Crystal record: WTa5C6 (C222)

WTa5C6 was derived from WSi5C6 (C222; itself made from SiC by substitution) by replacing Si by Ta.

How was it computed?
We optimised the atoms and lattice with plane-wave r2SCAN in our DFT code, keeping the symmetry. For comparison we relaxed it with the hybrid HSE06 (our DFT code) and PBEsol (our DFT code).

Computing times, on virtual CPUs of a shared AMD EPYC server
Method | k-points | One run
r2SCAN (our DFT code) | 8×8×7 | 2.8 min on 1 CPU
PBEsol (our DFT code) | 8×8×7 | 1.7 min on 1 CPU
MGGAC (VASP) | 8×8×7 | not given
r2SCAN+SOC (our DFT code) | 8×8×7 | 2.2 min on 4 CPUs
HSE06 (our DFT code) | 8×8×7 | 2.8 min on 12 CPUs
One run is the wall time to compute the 12-atom cell from scratch, at fixed geometry with those k-points, plus any analysis of its bands, orbitals and charges, which differs between methods.

The formation energy's elemental references include diamond-cubic C. HSE06 tends to make a metal's bands too wide and its moments too large, so a GGA is often nearer to measurement. The density of states is a broadened average over interpolated bands, and can be 20% or more from the value at the Fermi level itself.

What does the calculation predict?
Property | Method and value
Formation energy (eV/atom) | r2SCAN gives −0.133, HSE06 gives −0.049, PBEsol gives 0.032
Volume per atom (Å³) | r2SCAN gives 13.73, HSE06 gives 13.63, PBEsol gives 13.55
Bulk modulus (GPa) | PBEsol gives 244
Density of states within 0.4 eV of E_F (states/eV per atom) | r2SCAN gives 0.37, HSE06 gives 0.30, PBEsol gives 0.40
Shear modulus (GPa) | PBEsol gives 75

It has no band gap in r2SCAN, and the states at the Fermi level are mainly Ta d and W d. It has none in HSE06 either. The machine-learned potential PET-OMat-S disagrees on the shear modulus, giving 51 GPa.

What is known of its stability?
At 0 K, r2SCAN finds no imaginary vibration at the zone centre.

Where are the atoms?
{"space_group": "C222 (No. 21)", "abc_angstrom": [4.784, 14.375, 4.79], "angles": [90, 90, 90], "sites": [["C", "8l", 0.2553, 0.0813, 0.2559], ["C", "4k", 0.25, 0.75, 0.2489], ["Ta", "4h", 0, 0.1668, 0.5], ["Ta", "4g", 0, 0.3339, 0], ["Ta", "2a", 0, 0, 0], ["W", "2c", 0, 0.5, 0.5]]}